Relaxed structures: LaYGeSe

Films of LaYGeSe with (11-20) faces were cut to different thicknesses. Each has the bulk's composition, and bare surfaces. The in-plane lattice was held at the bulk's, and all atoms relaxed.

LaYGeSe (R3m), relaxed in PBEsol:
{"group": "R3m", "cell": {"a": 4.196, "c": 20.666}, "sites": [["Ge", "3a", 0, 0, 0.2498], ["La", "3a", 0, 0, 0.001], ["Se", "3a", 0, 0, 0.7588], ["Y", "3a", 0, 0, 0.5065]]}

The (11-20) surface of LaYGeSe (R3m), 4.2 Å film, relaxed in r2SCAN:
8
Lattice="7.4241 0.0008 0 -2.4515 6.9695 0 0 0 15.0983" pbc="T T F"
Se 1.401 1.627 6.538
Ge 3.767 5.414 6.474
La 6.176 3.49 6.564
Y 3.856 0.036 6.973
Y 2.631 3.521 8.125
La 7.401 0.006 8.535
Ge 4.993 1.929 8.624
Se 0.176 5.112 8.561

The (11-20) surface of LaYGeSe (R3m), 4.2 Å film, relaxed in PBEsol:
8
Lattice="7.3023 0.0002 0 -2.4118 6.8567 0 0 0 15.0983" pbc="T T F"
La 6.091 3.407 6.54
Ge 3.716 5.334 6.465
Se 1.357 1.604 6.562
Y 3.785 0.05 6.957
Y 2.579 3.478 8.141
Se 0.151 5.033 8.537
Ge 4.922 1.906 8.634
La 4.886 6.835 8.559

The (11-20) surface of LaYGeSe (R3m), 6.3 Å film, relaxed in r2SCAN:
12
Lattice="7.4241 0.0008 0 -2.4515 6.9695 0 0 0 17.1967" pbc="T T F"
Ge 3.681 5.269 6.391
La -1.213 3.495 6.485
Se 1.478 1.749 6.553
Y 3.839 0.044 6.757
La 0.009 0.003 8.598
Ge 5.011 1.854 8.598
Y 2.618 3.532 8.598
Se 0.122 5.199 8.598
Y 3.839 0.044 10.44
Se 1.478 1.749 10.644
La -1.213 3.495 10.711
Ge 3.681 5.269 10.805

The (11-20) surface of LaYGeSe (R3m), 6.3 Å film, relaxed in PBEsol:
12
Lattice="7.3023 0.0002 0 -2.4118 6.8567 0 0 0 17.1967" pbc="T T F"
Ge 3.614 5.164 6.42
La -1.133 3.437 6.513
Se 1.424 1.732 6.564
Y 3.749 0.054 6.774
La 0.023 0 8.598
Ge 4.935 1.83 8.598
Y 2.556 3.464 8.598
Se 0.122 5.119 8.598
Y 3.749 0.054 10.422
Se 1.424 1.732 10.633
La -1.133 3.437 10.684
Ge 3.614 5.164 10.776

The (11-20) surface of LaYGeSe (R3m), 8.4 Å film, relaxed in r2SCAN:
16
Lattice="7.4241 0.0008 0 -2.4515 6.9695 0 0 0 19.295" pbc="T T F"
Ge 3.684 5.271 6.398
Se 1.493 1.747 6.528
La 6.176 3.491 6.522
Y 3.84 0.026 6.801
La 7.421 0.009 8.447
Y 2.649 3.559 8.442
Ge 4.99 1.819 8.559
Se 0.147 5.214 8.588
Se 1.373 1.729 10.707
Ge 3.765 5.304 10.736
La 6.195 3.494 10.848
Y 3.875 0.074 10.853
Y 2.614 3.511 12.494
La 7.401 0.007 12.773
Se 0.267 5.232 12.767
Ge 4.91 1.786 12.897

The (11-20) surface of LaYGeSe (R3m), 8.4 Å film, relaxed in PBEsol:
16
Lattice="7.3023 0.0002 0 -2.4118 6.8567 0 0 0 19.295" pbc="T T F"
Ge 3.61 5.168 6.441
Se 1.449 1.742 6.54
La -1.167 3.43 6.57
Y 3.747 0.035 6.823
La 0.021 0.009 8.471
Y 2.581 3.487 8.504
Ge 4.911 1.786 8.582
Se 0.143 5.133 8.632
Se 1.349 1.705 10.663
Ge 3.705 5.214 10.713
Y 3.787 0.059 10.791
La -1.185 3.437 10.825
Y 2.541 3.464 12.472
La 0.039 0.002 12.725
Se 0.243 5.17 12.755
Ge 4.816 1.74 12.854
